Relaxed structures: ReMoS2Te2

In ReMoS2Te2, one Te atom in 8 (next to 3 Re) was replaced by Sb or Bi. All runs used one cell of 24 atoms, in which the atoms and the lattice relaxed.

Sb substituting for Te (next to 3 Re) in ReMoS2Te2 (P3m1), 1 in 8, relaxed in PBE+D3(BJ) (VASP):
{"group": "P3m1", "cell": {"a": 6.567, "c": 12.847}, "sites": [["Mo", "1a", 0, 0, 0.7377], ["Mo", "3d", 0.5006, 0.0011, 0.7375], ["Re", "1b", "1/3", "2/3", 0.2357], ["Re", "3d", 0.3628, 0.1814, 0.2357], ["S", "1a", 0, 0, 0.1372], ["S", "1b", "1/3", "2/3", 0.6222], ["S", "3d", 0.0069, 0.5035, 0.1204], ["S", "3d", 0.3327, 0.1664, 0.6217], ["Sb", "1a", 0, 0, 0.3831], ["Te", "1b", "1/3", "2/3", 0.8876], ["Te", "3d", 0.0005, 0.5003, 0.3949], ["Te", "3d", 0.333, 0.1665, 0.8886]]}

Bi substituting for Te (next to 3 Re) in ReMoS2Te2 (P3m1), 1 in 8, relaxed in PBE+D3(BJ) (VASP):
{"group": "P3m1", "cell": {"a": 6.582, "c": 12.872}, "sites": [["Bi", "1a", 0, 0, 0.3934], ["Mo", "1a", 0, 0, 0.7385], ["Mo", "3d", 0.5003, 0.0007, 0.7381], ["Re", "1b", "1/3", "2/3", 0.2347], ["Re", "3d", 0.3617, 0.1809, 0.2337], ["S", "1a", 0, 0, 0.1366], ["S", "1b", "1/3", "2/3", 0.623], ["S", "3d", 0.0067, 0.5034, 0.1197], ["S", "3d", 0.333, 0.1665, 0.623], ["Te", "1b", "1/3", "2/3", 0.8878], ["Te", "3d", 0.0006, 0.5003, 0.392], ["Te", "3d", 0.3331, 0.1666, 0.8888]]}
